Relaxed structures: TaS2

The amount of Nb in TaS2 was varied, by putting it in place of one Ta atom (site 2 of 2) in cells of 24 and 12 atoms. In each cell the atoms and the lattice relaxed.

TaS2 (R3m), relaxed in LDA (SIESTA):
{"group": "R3m", "cell": {"a": 3.278, "c": 33.996}, "sites": [["S", "3a", 0, 0, 0.2878], ["S", "3a", 0, 0, 0.4554], ["S", "3a", 0, 0, 0.5463], ["S", "3a", 0, 0, 0.7117], ["Ta", "3a", 0, 0, 0.8344], ["Ta", "3a", 0, 0, 0.9997]]}

Nb substituting for Ta (site 2 of 2) in TaS2 (R3m), 12.5% Nb, relaxed in r2SCAN+D3(BJ) (our DFT code):
{"group": "R3m", "cell": {"a": 6.685, "c": 35.751}, "sites": [["Nb", "3a", 0, 0, 0.166], ["S", "3a", 0, 0, 0.2906], ["S", "3a", 0, 0, 0.4575], ["S", "3a", 0, 0, 0.5413], ["S", "3a", 0, 0, 0.7093], ["S", "9b", 0.0001, 0.5001, 0.2906], ["S", "9b", 0.1667, 0.3335, 0.0426], ["S", "9b", 0.1671, 0.3342, 0.8763], ["S", "9b", 0.1672, 0.3344, 0.7892], ["Ta", "3a", 0, 0, 0], ["Ta", "9b", 0.0001, 0.5, 0], ["Ta", "9b", 0.1725, 0.345, 0.4993]]}

Nb substituting for Ta (site 2 of 2) in TaS2 (R3m), 12.5% Nb, relaxed in rVV10 (our DFT code):
{"group": "R3m", "cell": {"a": 6.771, "c": 35.924}, "sites": [["Nb", "3a", 0, 0, 0.166], ["S", "3a", 0, 0, 0.2902], ["S", "3a", 0, 0, 0.457], ["S", "3a", 0, 0, 0.5419], ["S", "3a", 0, 0, 0.7097], ["S", "9b", 0.0001, 0.5001, 0.2902], ["S", "9b", 0.1667, 0.3335, 0.0431], ["S", "9b", 0.167, 0.3339, 0.8767], ["S", "9b", 0.167, 0.3341, 0.7888], ["Ta", "3a", 0, 0, 0], ["Ta", "9b", 0, 0.5, 0], ["Ta", "9b", 0.1719, 0.3437, 0.4993]]}

Nb substituting for Ta (site 2 of 2) in TaS2 (R3m), 12.5% Nb, relaxed in HSE06+D3(BJ) (our DFT code):
{"group": "R3m", "cell": {"a": 6.583, "c": 34.325}, "sites": [["Nb", "3a", 0, 0, 0.1658], ["S", "3a", 0, 0, 0.2887], ["S", "3a", 0, 0, 0.4557], ["S", "3a", 0, 0, 0.5428], ["S", "3a", 0, 0, 0.7115], ["S", "9b", 0.0003, 0.5001, 0.2887], ["S", "9b", 0.1668, 0.3335, 0.0449], ["S", "9b", 0.1678, 0.3356, 0.878], ["S", "9b", 0.168, 0.3359, 0.7872], ["Ta", "3a", 0, 0, 0.0001], ["Ta", "9b", 0.0001, 0.5001, 0.0001], ["Ta", "9b", 0.1728, 0.3456, 0.4991]]}

Nb substituting for Ta (site 2 of 2) in TaS2 (R3m), 12.5% Nb, relaxed in LDA (SIESTA):
{"group": "R3m", "cell": {"a": 6.56, "c": 33.994}, "sites": [["Nb", "3a", 0, 0, 0.8344], ["S", "3a", 0, 0, 0.2879], ["S", "3a", 0, 0, 0.456], ["S", "3a", 0, 0, 0.5457], ["S", "3a", 0, 0, 0.7117], ["S", "9b", 0.0002, 0.5001, 0.2878], ["S", "9b", 0.1667, 0.3334, 0.045], ["S", "9b", 0.1671, 0.3343, 0.8799], ["S", "9b", 0.1672, 0.3344, 0.7885], ["Ta", "3a", 0, 0, 0.9997], ["Ta", "9b", 0.0052, 0.5026, 0.8344], ["Ta", "9b", 0.1667, 0.3333, 0.333]]}

Nb substituting for Ta (site 2 of 2) in TaS2 (R3m), 25% Nb, relaxed in r2SCAN+D3(BJ) (our DFT code):
12
Lattice="1.6717 2.8954 0 -1.6717 2.8954 0 0 1.9303 23.7989" pbc="T T T"
Ta 0 5.791 0.019
S 0 3.861 1.544
S 0 1.93 4.427
Nb 0 3.861 5.978
S 0 1.93 7.521
S 0 5.791 10.357
Ta 0 3.861 11.88
S 0 1.93 13.406
S 0 5.791 16.326
Ta 0 1.93 17.871
S 0 5.791 19.41
S 0 3.861 22.293

Nb substituting for Ta (site 2 of 2) in TaS2 (R3m), 25% Nb, relaxed in rVV10 (our DFT code):
12
Lattice="1.6929 2.9321 0 -1.6929 2.9321 0 0 1.9547 23.9441" pbc="T T T"
Ta 0 5.864 0.013
S 0 3.909 1.562
S 0 1.955 4.442
Nb 0 3.909 6.015
S 0 1.955 7.579
S 0 5.864 10.41
Ta 0 3.909 11.957
S 0 1.955 13.507
S 0 5.864 16.413
Ta 0 1.955 17.982
S 0 5.864 19.545
S 0 3.909 22.409

Nb substituting for Ta (site 2 of 2) in TaS2 (R3m), 25% Nb, relaxed in HSE06+D3(BJ) (our DFT code):
12
Lattice="1.6449 2.849 0 -1.6449 2.849 0 0 1.8993 22.8445" pbc="T T T"
Ta 0 5.698 0.015
S 0 3.799 1.552
S 0 1.899 4.196
Nb 0 3.799 5.744
S 0 1.899 7.281
S 0 5.698 9.863
Ta 0 3.799 11.398
S 0 1.899 12.936
S 0 5.698 15.61
Ta 0 1.899 17.16
S 0 5.698 18.702
S 0 3.799 21.323

Nb substituting for Ta (site 2 of 2) in TaS2 (R3m), 25% Nb, relaxed in LDA (SIESTA):
12
Lattice="1.6408 2.8419 0 -1.6408 2.8419 0 0 1.8946 22.6483" pbc="T T T"
S 0 3.789 1.529
S 0 1.895 4.14
Nb 0 3.789 5.702
S 0 1.895 7.248
S 0 5.684 9.775
Ta 0 3.789 11.311
S 0 1.895 12.851
S 0 5.684 15.47
Ta 0 1.895 17.021
S 0 5.684 18.559
S 0 3.789 21.102
Ta 0 1.895 22.638
